Computed properties of BaSrMn2O6 (P-3m1)

BaSrMn2O6 was modelled from BaMnO3 (P63/mmc) by making a 2 + 2 superlattice of Ba and Sr (0001) planes.

Method
r2SCAN: meta-GGA DFT (VASP), gave the structure
PBE: plane-wave DFT (Quantum ESPRESSO), relaxed for itself

Computing times, on virtual CPUs of a shared server
Method | k-points | One run
r2SCAN (VASP) | 4×4×2 | not given
r2SCAN (GPAW) | 4×4×2 | 11 min on 8 CPUs
PBE (Quantum ESPRESSO) | 4×4×2 | not given
One run is the wall time to compute the 20-atom cell from scratch, at fixed geometry with those k-points, plus any analysis of its bands, orbitals and charges, which differs between methods.

A machine-learned potential finds that this structure, once disturbed, distorts and gains at least 16 meV per atom. The formation energy's elemental references include antiferromagnetic fcc Mn. Bulk BaSrMn2O6 (2 + 2 superlattice) was computed with parallel spins. At its relaxed geometry under PBE, one antiparallel start ends about 215 meV per magnetic atom lower, so the moment, gap and stability given are not the ground state's.

Properties
Property | r2SCAN | PBE
Band gap (eV) | 1.20 | 0.29
Formation energy (eV/atom) | −2.591 | −2.250
Spin moment per atom (μB) | 0.60 | 0.60
Volume per atom (Å³) | 13.15 | 13.53

In r2SCAN the valence edge is mainly Mn d and O p; the conduction edge is mainly Mn d. PBE+U in the program VASP disagrees on the band gap, giving 1.77 eV.

Experiment
A sample of this composition has been made, with a cell that fits P63/mmc (Bujakiewicz-Koronska et al., 2016).

Stability
At 0 K, the machine-learned potential MACE-MPA-0 finds it unstable against strain.

Structure
data_BaSrMn2O6
_symmetry_space_group_name_H-M 'P-3m1'
_symmetry_Int_Tables_number 164
_cell_length_a 5.588
_cell_length_b 5.588
_cell_length_c 9.722
_cell_angle_alpha 90
_cell_angle_beta 90
_cell_angle_gamma 120
loop_
_atom_site_label
_atom_site_fract_x
_atom_site_fract_y
_atom_site_fract_z
O1 0.304 0.152 0.1229
O2 0.1502 0.3005 0.3735
Mn1 0 0 0
Mn2 0 0 0.5
Mn3 0 0 0.2496
Sr1 0.3333 0.6667 0.1131
Ba1 0.6667 0.3333 0.3703